Relaxed structures: ThSiS

One point defect at a time was put into ThSiS: Si vacancy; Th vacancy. The perfect cell has 30 atoms. Its lattice was held, and the atoms relaxed.

A neutral Si vacancy in ThSiS (I4/mmm), 30-atom cell, relaxed in r2SCAN:
{"group": "C2/m", "cell": {"a": 12.369, "b": 17.216, "c": 8.746, "beta": 135.0}, "sites": [["S", "4g", 0, 0.1874, 0], ["S", "8j", 0.1021, 0.3103, 0.4032], ["S", "8j", 0.1933, 0.184, 0.7915], ["Si", "2d", 0, 0.5, 0.5], ["Si", "4i", 0.0896, 0.5, 0.897], ["Si", "4i", 0.0969, 0, 0.9151], ["Si", "4i", 0.1854, 0.5, 0.2809], ["Si", "4i", 0.1966, 0, 0.2811], ["Th", "4g", 0, 0.3601, 0], ["Th", "8j", 0.104, 0.1341, 0.3981], ["Th", "8j", 0.1977, 0.3626, 0.8002]]}

A neutral Si vacancy in ThSiS (I4/mmm), 30-atom cell, relaxed in PBEsol:
{"group": "C2/m", "cell": {"a": 12.222, "b": 16.958, "c": 8.642, "beta": 135.0}, "sites": [["S", "4g", 0, 0.1865, 0], ["S", "8j", 0.1016, 0.3108, 0.4023], ["S", "8j", 0.1945, 0.1836, 0.7927], ["Si", "2d", 0, 0.5, 0.5], ["Si", "4i", 0.0932, 0.5, 0.8979], ["Si", "4i", 0.0981, 0, 0.9154], ["Si", "4i", 0.1867, 0.5, 0.2879], ["Si", "4i", 0.1998, 0, 0.2887], ["Th", "4g", 0, 0.359, 0], ["Th", "8j", 0.103, 0.1364, 0.3981], ["Th", "8j", 0.1982, 0.36, 0.7996]]}

A neutral Th vacancy in ThSiS (I4/mmm), 30-atom cell, relaxed in r2SCAN:
{"group": "I4", "cell": {"a": 8.746, "c": 17.216}, "sites": [["S", "2a", 0, 0, 0.1154], ["S", "2a", 0, 0, 0.4848], ["S", "8c", 0.102, 0.3002, 0.6129], ["S", "8c", 0.1028, 0.3132, 0.9898], ["Si", "4b", 0, 0.5, 0.3001], ["Si", "8c", 0.098, 0.8088, 0.7976], ["Si", "8c", 0.1003, 0.793, 0.3011], ["Th", "2a", 0, 0, 0.6568], ["Th", "8c", 0.0998, 0.2981, 0.1587], ["Th", "8c", 0.1132, 0.3042, 0.4409]]}

A neutral Th vacancy in ThSiS (I4/mmm), 30-atom cell, relaxed in PBEsol:
{"group": "I4", "cell": {"a": 8.642, "c": 16.958}, "sites": [["S", "2a", 0, 0, 0.1154], ["S", "2a", 0, 0, 0.4835], ["S", "8c", 0.1012, 0.3001, 0.6139], ["S", "8c", 0.102, 0.3102, 0.9888], ["Si", "4b", 0, 0.5, 0.3003], ["Si", "8c", 0.0973, 0.8082, 0.7981], ["Si", "8c", 0.0997, 0.7952, 0.3012], ["Th", "2a", 0, 0, 0.6553], ["Th", "8c", 0.0995, 0.298, 0.1576], ["Th", "8c", 0.111, 0.3036, 0.4421]]}
